Relaxed structures: MoS2

In strained MoS2, one Mo atom in 8 was replaced by Nb or W. All runs used one cell of 24 atoms, in which the atoms and the lattice normal to the strained plane relaxed.

Nb substituting for Mo in MoS2 (P63/mmc), under +1.5% of biaxial strain in the (0001) plane, 1 in 8, relaxed in PBE+D3(BJ) (GPAW):
{"group": "P-6m2", "cell": {"a": 6.39, "c": 11.89}, "sites": [["Mo", "1f", "2/3", "1/3", 0.5], ["Mo", "3j", 0.0013, 0.5006, 0], ["Mo", "3k", 0.1667, 0.3334, 0.5], ["Nb", "1a", 0, 0, 0], ["S", "2g", 0, 0, 0.3698], ["S", "2i", "2/3", "1/3", 0.1289], ["S", "6n", 0.0001, 0.5, 0.3698], ["S", "6n", 0.169, 0.338, 0.131]]}

W substituting for Mo in MoS2 (P63/mmc), under +1.5% of biaxial strain in the (0001) plane, 1 in 8, relaxed in PBE+D3(BJ) (GPAW):
{"group": "P-6m2", "cell": {"a": 6.39, "c": 12.012}, "sites": [["Mo", "1f", "2/3", "1/3", 0.5], ["Mo", "3j", 0.5005, 0.001, 0], ["Mo", "3k", 0.1667, 0.3334, 0.5], ["S", "2g", 0, 0, 0.3709], ["S", "2i", "2/3", "1/3", 0.1293], ["S", "6n", 0.1665, 0.333, 0.1293], ["S", "6n", 0.5, 0, 0.3709], ["W", "1a", 0, 0, 0]]}
